Relaxed structures: Si6C3SnGe2

Films of Si6C3SnGe2 with (010) faces were cut to different thicknesses. Each has the bulk's composition, and bare surfaces. Indices refer to the conventional cell of the ordered crystal (Cm). On the hexagonal axes of the simpler crystal in which Ge and Sn aren't told apart, (010) is of the type {11-20}. The in-plane lattice was held at the bulk's, and all atoms relaxed.

The (010) surface of Si6C3SnGe2 (Cm), 5.4 Å film, relaxed in PBE:
12
Lattice="6.3298 -0.0002 0 -2.0575 5.904 0 0 0 16.8598" pbc="T T F"
Si 3.345 4.259 6.184
C 0.753 1.646 6.728
Si 5.597 0.654 6.789
Ge 1.088 3.526 7.002
Sn 1.904 0.748 8.43
Si 4.265 1.66 8.43
Si 4.322 3.998 8.43
C -0.134 4.421 8.43
Ge 1.088 3.526 9.857
Si 5.597 0.654 10.071
C 0.753 1.646 10.131
Si 3.345 4.259 10.676

The (010) surface of Si6C3SnGe2 (Cm), 10.8 Å film, relaxed in PBE:
24
Lattice="6.3298 -0.0002 0 -2.0575 5.904 0 0 0 22.2757" pbc="T T F"
Si 3.371 4.278 6.07
Si 5.675 0.601 6.853
C 0.851 1.594 6.893
Ge 1.185 3.484 7.134
Si 4.406 3.875 8.226
Si 4.307 1.586 8.396
C -0.086 4.342 8.486
Sn 1.949 0.691 8.559
Si 3.149 4.47 10.115
Si 5.425 0.882 10.31
Ge 0.817 3.655 10.259
C 0.875 1.538 10.405
C -0.154 4.49 11.871
Ge 1.846 0.703 12.017
Si 4.397 3.834 11.966
Si 4.178 1.518 12.16
Sn 0.92 3.643 13.717
C 0.943 1.389 13.79
Si 3.278 4.538 13.88
Si 5.435 0.923 14.05
Ge 2.214 0.532 15.142
Si 4.647 3.553 15.423
C -0.178 4.546 15.383
Si 4.4 1.326 16.205

The (010) surface of Si6C3SnGe2 (Cm), 16.2 Å film, relaxed in PBE:
36
Lattice="6.3298 -0.0002 0 -2.0575 5.904 0 0 0 27.6917" pbc="T T F"
Si 3.412 4.277 6.075
Si 5.743 0.594 6.847
C 0.904 1.6 6.93
Ge 1.236 3.489 7.175
Si 4.447 3.867 8.226
Si 4.346 1.579 8.354
Sn 1.988 0.69 8.61
C -0.047 4.331 8.552
Si 3.172 4.445 10.107
Si 5.459 0.853 10.248
Ge 0.841 3.639 10.325
C 0.894 1.519 10.461
Si 4.166 1.5 12.045
Si 4.398 3.801 11.951
C -0.149 4.48 11.967
Ge 1.845 0.702 12.095
Si 5.432 0.814 13.846
C 0.926 1.348 13.846
Sn 0.839 3.646 13.846
Si 3.269 4.446 13.846
Ge 1.845 0.702 15.597
Si 4.166 1.5 15.646
Si 4.398 3.801 15.74
C -0.149 4.48 15.725
C 0.894 1.519 17.23
Si 5.459 0.853 17.443
Ge 0.841 3.639 17.367
Si 3.172 4.445 17.584
Sn 1.988 0.69 19.082
C -0.047 4.331 19.14
Si 4.346 1.579 19.338
Si 4.447 3.867 19.466
Ge 1.236 3.489 20.516
Si 5.743 0.594 20.845
C 0.904 1.6 20.762
Si 3.412 4.277 21.617
